Orthorhombic Ag4Au2Cu from first principles

This crystal was modelled from Ag6Cu (Immm) by replacing 33.3% of the Ag by Au in an ordered pattern.

How was it computed?
Structure relaxed by r2SCAN in a DFT program. Relaxed separately: PBEsol and the machine-learned potential PET-OMat-S.

Computing times, on virtual CPUs of a shared Intel Xeon server
Method | k-points | One run
r2SCAN | 12×12×12 | 3.7 min on 2 CPUs
PBEsol | 12×12×12 | 4.3 min on 1 CPU
HSE06 | 10×10×10 | 1.6 min on 16 CPUs
PET-OMat-S | n/a | under 1 s on 1 CPU
One run is the wall time to compute the 7-atom cell from scratch, at fixed geometry with those k-points, plus any analysis of its bands, orbitals and charges, which differs between methods.

The density of states is a broadened average over interpolated bands, and can be 20% or more from the value at the Fermi level itself.

Where are the atoms?
The crystal is orthorhombic (Immm). Its primitive cell in JSON:
{"lattice_angstrom": [[-2.885, 0.0, 0.0], [0.0, 4.0173, 0.0], [1.4425, -2.0087, -10.018]], "species": ["Cu", "Au", "Au", "Ag", "Ag", "Ag", "Ag"], "fractional": [[0.0, 0.0, 0.0], [0.8617, 0.8617, 0.7235], [0.1383, 0.1383, 0.2765], [0.7137, 0.7137, 0.4273], [0.2863, 0.2863, 0.5727], [0.567, 0.567, 0.1339], [0.433, 0.433, 0.8661]]}

What does the calculation predict?
Property | r2SCAN | PBEsol | PET-OMat-S
Formation energy (eV/atom) | −0.008 | −0.002 | −0.013
Volume per atom (Å³) | 16.59 | 16.05 | 17.04
Bulk modulus (GPa) | n/a | 140 | 105
Density of states within 0.4 eV of E_F (states/eV per atom) | 0.25 | 0.26 | n/a
Shear modulus (GPa) | n/a | 34 | 20
Debye temperature from elasticity (K) | n/a | 213 | 166

It has no band gap in r2SCAN. It has none in HSE06 either.

What is known of its stability?
At 0 K, PBEsol finds no imaginary vibration at the zone centre.